Relaxed structures: EuTe

Films of EuTe with (001) faces were cut to different thicknesses. Each has the bulk's composition, and bare surfaces. The in-plane lattice was held at the bulk's, and all atoms relaxed.

The (001) surface of EuTe (Fm-3m), 6.4 Å film, spin-polarized, relaxed in PBEsol (VASP):
4
Lattice="4.5064 0 0 0 4.5064 0 0 0 16.1866" pbc="T T F"
Te 0 0 6.361
Eu 2.253 2.253 6.655
Eu 0 0 9.532
Te 2.253 2.253 9.826
